Relaxed structures: ZrCu2Cd

In ZrCu2Cd, every Cd atom was replaced by Al or Hg. Each began in the structure of ZrCu2Cd, and the atoms and the lattice relaxed within its symmetry.

ZrCu2Cd (Fm-3m), relaxed in PBE (VASP):
{"group": "Fm-3m", "cell": {"a": 6.416}, "sites": [["Cd", "4a", 0, 0, 0], ["Cu", "8c", 0.25, 0.25, 0.25], ["Zr", "4b", 0, 0, 0.5]]}

ZrCu2Al (Fm-3m), relaxed in PBE (VASP):
{"group": "Fm-3m", "cell": {"a": 6.252}, "sites": [["Al", "4a", 0, 0, 0], ["Cu", "8c", 0.25, 0.25, 0.25], ["Zr", "4b", 0, 0, 0.5]]}

ZrCu2Hg (Fm-3m), relaxed in PBE (VASP):
{"group": "Fm-3m", "cell": {"a": 6.413}, "sites": [["Cu", "8c", 0.25, 0.25, 0.25], ["Hg", "4a", 0, 0, 0], ["Zr", "4b", 0, 0, 0.5]]}

ZrCu2Al (Fm-3m), held on the lattice of ZrCu2Cd, relaxed in PBE (VASP):
{"group": "Fm-3m", "cell": {"a": 6.416}, "sites": [["Al", "4a", 0, 0, 0], ["Cu", "8c", 0.25, 0.25, 0.25], ["Zr", "4b", 0, 0, 0.5]]}
